Relaxed structures: Hf3Sn3N8

In Hf3Sn3N8, one Sn atom in 6 (6-fold site) was replaced by In or Sb. All runs used one cell of 28 atoms, in which the atoms and the lattice relaxed.

In substituting for Sn (6-fold site) in Hf3Sn3N8 (R-3m), 1 in 6, relaxed in PBEsol (VASP):
{"group": "R-3m", "cell": {"a": 6.41, "c": 31.147}, "sites": [["Hf", "18h", 0.0014, 0.5007, 0.7493], ["In", "3a", 0, 0, 0], ["N", "6c", 0, 0, 0.1202], ["N", "6c", 0, 0, 0.3793], ["N", "18h", 0.0134, 0.5067, 0.6211], ["N", "18h", 0.0222, 0.5111, 0.1231], ["Sn", "3b", 0, 0, 0.5], ["Sn", "6c", 0, 0, 0.1875], ["Sn", "6c", 0, 0, 0.3121]]}

Sb substituting for Sn (6-fold site) in Hf3Sn3N8 (R-3m), 1 in 6, relaxed in PBEsol (VASP):
{"group": "R-3m", "cell": {"a": 6.371, "c": 31.473}, "sites": [["Hf", "18h", 0.0012, 0.5006, 0.7493], ["N", "6c", 0, 0, 0.1193], ["N", "6c", 0, 0, 0.3797], ["N", "18h", 0.0189, 0.5094, 0.6227], ["N", "18h", 0.0273, 0.5137, 0.1242], ["Sb", "3b", 0, 0, 0.5], ["Sn", "3a", 0, 0, 0], ["Sn", "6c", 0, 0, 0.1856], ["Sn", "6c", 0, 0, 0.3136]]}
